Relaxed structures: YZn2Ga

The outermost plane of Y on both faces of a (10-10) film of YZn2Ga was replaced by La, Gd or Dy. The film has 16 atoms in its cell. They relaxed, at the in-plane lattice that an earlier step gave it.

A (10-10) film of YZn2Ga, about 7 Å thick (on the ordered crystal's own axes), relaxed in PBEsol (our DFT code):
16
Lattice="4.287 0 0 0 9.0556 0 0 0 19.1838" pbc="T T F"
Zn 0 5.468 6.512
Zn 0 8.116 6.512
Y 0 2.264 6.827
Ga 2.144 0.197 7.559
Ga 2.144 4.331 7.559
Y 0 6.792 9.027
Zn 0 0.696 9.161
Zn 0 3.832 9.161
Zn 2.144 5.224 10.023
Zn 2.144 8.36 10.023
Y 2.144 2.264 10.157
Ga 0 4.725 11.625
Ga 0 8.858 11.625
Y 2.144 6.792 12.357
Zn 2.144 0.94 12.671
Zn 2.144 3.588 12.671

A (10-10) film of YZn2Ga, about 7 Å thick (on the ordered crystal's own axes), relaxed in SG4 (VASP):
16
Lattice="4.287 0 0 0 9.0556 0 0 0 19.1838" pbc="T T F"
Zn 0 5.464 6.486
Zn 0 8.12 6.486
Y 0 2.264 6.812
Ga 2.144 0.194 7.564
Ga 2.144 4.333 7.564
Y 0 6.792 9.005
Zn 0 0.701 9.154
Zn 0 3.826 9.154
Zn 2.144 5.229 10.03
Zn 2.144 8.354 10.03
Y 2.144 2.264 10.179
Ga 0 4.722 11.619
Ga 0 8.861 11.619
Y 2.144 6.792 12.371
Zn 2.144 0.936 12.698
Zn 2.144 3.592 12.698

A (10-10) film of YZn2Ga, about 7 Å thick (on the ordered crystal's own axes), relaxed in r2SCAN (our DFT code):
16
Lattice="4.287 0 0 0 9.0556 0 0 0 19.1838" pbc="T T F"
Zn 0 5.469 6.433
Zn 0 8.115 6.433
Y 0 2.264 6.81
Ga 2.144 0.173 7.553
Ga 2.144 4.355 7.553
Y 0 6.792 8.954
Zn 0 0.709 9.167
Zn 0 3.819 9.167
Zn 2.144 5.237 10.017
Zn 2.144 8.346 10.017
Y 2.144 2.264 10.23
Ga 0 4.7 11.631
Ga 0 8.883 11.631
Y 2.144 6.792 12.373
Zn 2.144 0.941 12.751
Zn 2.144 3.587 12.751

A (10-10) film of YZn2Ga, about 7 Å thick (on the ordered crystal's own axes), relaxed in WC (SIESTA):
16
Lattice="4.287 0 0 0 9.0556 0 0 0 19.1838" pbc="T T F"
Zn 0 5.479 6.584
Zn 0 8.104 6.584
Y 0 2.264 6.816
Ga 2.144 0.202 7.539
Ga 2.144 4.326 7.539
Zn 0 0.674 9.144
Zn 0 3.854 9.144
Y 0 6.792 9.104
Zn 2.144 5.202 10.039
Zn 2.144 8.382 10.039
Y 2.144 2.264 10.08
Ga 0 4.73 11.645
Ga 0 8.853 11.645
Y 2.144 6.792 12.368
Zn 2.144 0.951 12.599
Zn 2.144 3.577 12.599

A (10-10) film of YZn2Ga, about 7 Å thick (on the ordered crystal's own axes), with La for the outermost Y, relaxed in PBEsol (our DFT code):
16
Lattice="4.287 0 0 0 9.0556 0 0 0 19.1593" pbc="T T F"
Zn 0 5.509 6.514
Zn 0 8.074 6.514
La 0 2.264 6.556
Ga 2.144 0.151 7.572
Ga 2.144 4.377 7.572
Zn 0 0.712 9.074
Zn 0 3.816 9.074
Y 0 6.792 9.063
Y 2.144 2.264 10.096
Zn 2.144 5.24 10.086
Zn 2.144 8.344 10.086
Ga 0 4.679 11.587
Ga 0 8.905 11.587
Zn 2.144 0.981 12.645
Zn 2.144 3.546 12.645
La 2.144 6.792 12.603

A (10-10) film of YZn2Ga, about 7 Å thick (on the ordered crystal's own axes), with La for the outermost Y, relaxed in SG4 (VASP):
16
Lattice="4.287 0 0 0 9.0556 0 0 0 19.1593" pbc="T T F"
La 0 2.264 6.546
Zn 0 5.504 6.486
Zn 0 8.08 6.486
Ga 2.144 0.151 7.579
Ga 2.144 4.377 7.579
Y 0 6.792 9.038
Zn 0 0.719 9.067
Zn 0 3.808 9.067
Y 2.144 2.264 10.121
Zn 2.144 5.247 10.093
Zn 2.144 8.336 10.093
Ga 0 4.678 11.58
Ga 0 8.905 11.58
La 2.144 6.792 12.613
Zn 2.144 0.976 12.673
Zn 2.144 3.552 12.673

A (10-10) film of YZn2Ga, about 7 Å thick (on the ordered crystal's own axes), with La for the outermost Y, relaxed in r2SCAN (our DFT code):
16
Lattice="4.287 0 0 0 9.0556 0 0 0 19.1593" pbc="T T F"
Zn 0 5.516 6.446
Zn 0 8.067 6.446
La 0 2.264 6.522
Ga 2.144 0.125 7.571
Ga 2.144 4.403 7.571
Y 0 6.792 9.01
Zn 0 0.724 9.064
Zn 0 3.804 9.064
Y 2.144 2.264 10.149
Zn 2.144 5.252 10.095
Zn 2.144 8.332 10.095
Ga 0 4.652 11.588
Ga 0 8.931 11.588
La 2.144 6.792 12.637
Zn 2.144 0.988 12.713
Zn 2.144 3.54 12.713

A (10-10) film of YZn2Ga, about 7 Å thick (on the ordered crystal's own axes), with La for the outermost Y, relaxed in WC (SIESTA):
16
Lattice="4.287 0 0 0 9.0556 0 0 0 19.1593" pbc="T T F"
La 0 2.264 6.549
Zn 0 5.513 6.605
Zn 0 8.07 6.605
Ga 2.144 0.154 7.55
Ga 2.144 4.374 7.55
Zn 0 0.678 9.062
Zn 0 3.85 9.062
Y 0 6.792 9.155
Y 2.144 2.264 10.004
Zn 2.144 5.206 10.097
Zn 2.144 8.377 10.097
Ga 0 4.681 11.609
Ga 0 8.902 11.609
Zn 2.144 0.985 12.554
Zn 2.144 3.542 12.554
La 2.144 6.792 12.61

A (10-10) film of YZn2Ga, about 7 Å thick (on the ordered crystal's own axes), with Gd for the outermost Y, spin-polarized, relaxed in PBEsol (our DFT code):
16
Lattice="4.287 0 0 0 9.0556 0 0 0 19.1593" pbc="T T F"
Zn 0 5.482 6.518
Zn 0 8.101 6.518
Gd 0 2.264 6.745
Ga 2.144 0.196 7.55
Ga 2.144 4.332 7.55
Y 0 6.792 9.046
Zn 0 0.697 9.126
Zn 0 3.831 9.126
Zn 2.144 5.225 10.033
Zn 2.144 8.359 10.033
Y 2.144 2.264 10.114
Ga 0 4.724 11.609
Ga 0 8.86 11.609
Gd 2.144 6.792 12.414
Zn 2.144 0.955 12.641
Zn 2.144 3.573 12.641

A (10-10) film of YZn2Ga, about 7 Å thick (on the ordered crystal's own axes), with Gd for the outermost Y, spin-polarized, relaxed in r2SCAN (our DFT code):
16
Lattice="4.287 0 0 0 9.0556 0 0 0 19.1593" pbc="T T F"
Zn 0 5.488 6.47
Zn 0 8.095 6.47
Gd 0 2.264 6.708
Ga 2.144 0.179 7.545
Ga 2.144 4.349 7.545
Y 0 6.792 9.012
Zn 0 0.7 9.106
Zn 0 3.828 9.106
Y 2.144 2.264 10.148
Zn 2.144 5.228 10.053
Zn 2.144 8.355 10.053
Ga 0 4.707 11.615
Ga 0 8.877 11.615
Gd 2.144 6.792 12.451
Zn 2.144 0.961 12.689
Zn 2.144 3.567 12.689

A (10-10) film of YZn2Ga, about 7 Å thick (on the ordered crystal's own axes), with Dy for the outermost Y, spin-polarized, relaxed in PBEsol (our DFT code):
16
Lattice="4.287 0 0 0 9.0556 0 0 0 19.1593" pbc="T T F"
Zn 0 5.491 6.554
Zn 0 8.092 6.554
Dy 0 2.264 6.702
Ga 2.144 0.174 7.545
Ga 2.144 4.354 7.545
Zn 0 0.694 9.108
Zn 0 3.834 9.108
Y 0 6.792 9.084
Y 2.144 2.264 10.075
Zn 2.144 5.222 10.051
Zn 2.144 8.362 10.051
Ga 0 4.702 11.615
Ga 0 8.882 11.615
Dy 2.144 6.792 12.458
Zn 2.144 0.963 12.605
Zn 2.144 3.564 12.605

A (10-10) film of YZn2Ga, about 7 Å thick (on the ordered crystal's own axes), with Dy for the outermost Y, spin-polarized, relaxed in r2SCAN (our DFT code):
16
Lattice="4.287 0 0 0 9.0556 0 0 0 19.1593" pbc="T T F"
Zn 0 5.499 6.517
Zn 0 8.084 6.517
Dy 0 2.264 6.69
Ga 2.144 0.143 7.541
Ga 2.144 4.385 7.541
Zn 0 0.701 9.103
Zn 0 3.827 9.103
Y 0 6.792 9.055
Y 2.144 2.264 10.104
Zn 2.144 5.229 10.056
Zn 2.144 8.355 10.056
Ga 0 4.67 11.618
Ga 0 8.913 11.618
Dy 2.144 6.792 12.47
Zn 2.144 0.972 12.642
Zn 2.144 3.556 12.642
